Relaxed structures: TaRuCoGa

The Co and Ru atoms of TaRuCoGa were arranged in different patterns on the sites that they share. All patterns used one cell of 16 atoms with 8 of these sites, and the atoms and the lattice relaxed.

TaRuCoGa (P4/nmm), relaxed in PBEsol:
{"group": "P4/nmm", "origin": 2, "cell": {"a": 4.284, "c": 5.879}, "sites": [["Co", "2b", 0.25, 0.75, 0.5], ["Ga", "2c", 0.25, 0.25, 0.7368], ["Ru", "2a", 0.25, 0.75, 0], ["Ta", "2c", 0.25, 0.25, 0.2639]]}
